Relaxed structures: RuGe2

The outermost plane of Ge on both faces of a (111) film of RuGe2 was replaced by Si, Ag or Ir. The film has 12 atoms in its cell. They relaxed, at the in-plane lattice that an earlier step gave it.

A (111) film of RuGe2, about 14 Å thick, relaxed in PBEsol (Quantum ESPRESSO):
12
Lattice="4.1432 0 0 -2.0716 3.5881 0 0 0 24.845" pbc="T T F"
Ge 0 0 6.648
Ru 2.072 1.196 7.383
Ge 0 2.392 8.262
Ge 2.072 1.196 9.843
Ru 0 2.392 10.835
Ge 0 0 11.477
Ge 0 2.392 13.368
Ru 0 0 14.01
Ge 2.072 1.196 15.002
Ge 0 0 16.583
Ru 2.072 1.196 17.462
Ge 0 2.392 18.198

A (111) film of RuGe2, about 14 Å thick, with Si for the outermost Ge, relaxed in PBEsol (Quantum ESPRESSO):
12
Lattice="4.1432 0 0 -2.0716 3.5881 0 0 0 24.5552" pbc="T T F"
Si 0 0 6.759
Ru 2.072 1.196 7.231
Ge 0 2.392 8.114
Ge 2.072 1.196 9.737
Ru 0 2.392 10.628
Ge 0 0 11.37
Ge 0 2.392 13.185
Ru 0 0 13.927
Ge 2.072 1.196 14.818
Ge 0 0 16.441
Ru 2.072 1.196 17.324
Si 0 2.392 17.796

A (111) film of RuGe2, about 14 Å thick, with Ag for the outermost Ge, relaxed in PBEsol (Quantum ESPRESSO):
12
Lattice="4.1432 0 0 -2.0716 3.5881 0 0 0 24.5552" pbc="T T F"
Ag 0 0 6.813
Ge 0 2.392 7.736
Ru 2.072 1.196 8.27
Ru 0 2.392 10.343
Ge 2.072 1.196 10.571
Ge 0 0 11.565
Ge 0 2.392 12.99
Ge 2.072 1.196 13.984
Ru 0 0 14.212
Ru 2.072 1.196 16.286
Ge 0 0 16.819
Ag 0 2.392 17.742

A (111) film of RuGe2, about 14 Å thick, with Ir for the outermost Ge, relaxed in PBEsol (Quantum ESPRESSO):
12
Lattice="4.1432 0 0 -2.0716 3.5881 0 0 0 24.5552" pbc="T T F"
Ir 0 0 6.885
Ru 2.072 1.196 7.273
Ge 0 2.392 8.088
Ge 2.072 1.196 9.777
Ru 0 2.392 10.579
Ge 0 0 11.413
Ge 0 2.392 13.142
Ru 0 0 13.976
Ge 2.072 1.196 14.778
Ge 0 0 16.467
Ru 2.072 1.196 17.283
Ir 0 2.392 17.67
